Tetragonal Ti2NiAg from first principles

This crystal was modelled from Ti2NiAu (P4mm) by replacing Au by Ag.

How was it computed?
Our DFT code relaxed the cell in r2SCAN, with our DFT code's soft PAW datasets, plane waves to 500 eV, Gaussian smearing of 0.1 eV. A copy was also relaxed with the hybrid HSE06 (our DFT code), PBEsol (our DFT code) and the machine-learned potential PET-OMat-S.

Computing times, on virtual CPUs of a shared Intel Xeon server
Method | k-points | One run
r2SCAN (our DFT code) | 12×12×7 | 86 s on 1 CPU
PBEsol (our DFT code) | 12×12×7 | 58 s on 1 CPU
v2-sregTM (VASP) | 12×12×7 | not given
SCAN (VASP) | 12×12×7 | not given
HSE06 (our DFT code) | 10×10×6 | 3.1 min on 4 CPUs
PET-OMat-S | n/a | under 1 s on 1 CPU
One run is the wall time to compute the 4-atom cell from scratch, at fixed geometry with those k-points, plus any analysis of its bands, orbitals and charges, which differs between methods.

The properties listed below are for a state with no moment on Ni. HSE06 tends to make a metal's bands too wide and its moments too large, so a GGA is often nearer to measurement. The density of states is a broadened average over interpolated bands, and can be 20% or more from the value at the Fermi level itself.

What does the calculation predict?
Property | Method and value
Formation energy (eV/atom) | r2SCAN gives −0.151, HSE06 gives −0.141, PBEsol gives −0.189, PET-OMat-S gives −0.175
Volume per atom (Å³) | r2SCAN gives 15.11, HSE06 gives 15.14, PBEsol gives 14.75, PET-OMat-S gives 15.36
Bulk modulus (GPa) | PBEsol gives 144, PET-OMat-S gives 120
Density of states at E_F (states/eV per atom) | r2SCAN gives 0.58, HSE06 gives 0.46, PBEsol gives 0.63
Shear modulus (GPa) | PBEsol gives 59, PET-OMat-S gives 52
Debye temperature from elasticity (K) | PBEsol gives 383, PET-OMat-S gives 363

It has no band gap in r2SCAN, and the states at the Fermi level are mainly Ti d. It has none in HSE06 either. The force field EAM has no result, as it relaxes the crystal to another structure.

What is known of its stability?
At 0 K, r2SCAN finds no imaginary vibration at the zone centre.

Where are the atoms?
The crystal is tetragonal (P4mm). Its primitive cell in extended XYZ format, in Å:
4
Lattice="0 0 3.0854 -3.0854 0 0 0 -6.3506 0" pbc="T T T"
Ti 0 -0.043 0
Ti -1.543 -1.79 1.543
Ni 0 -3.011 0
Ag -1.543 -4.642 1.543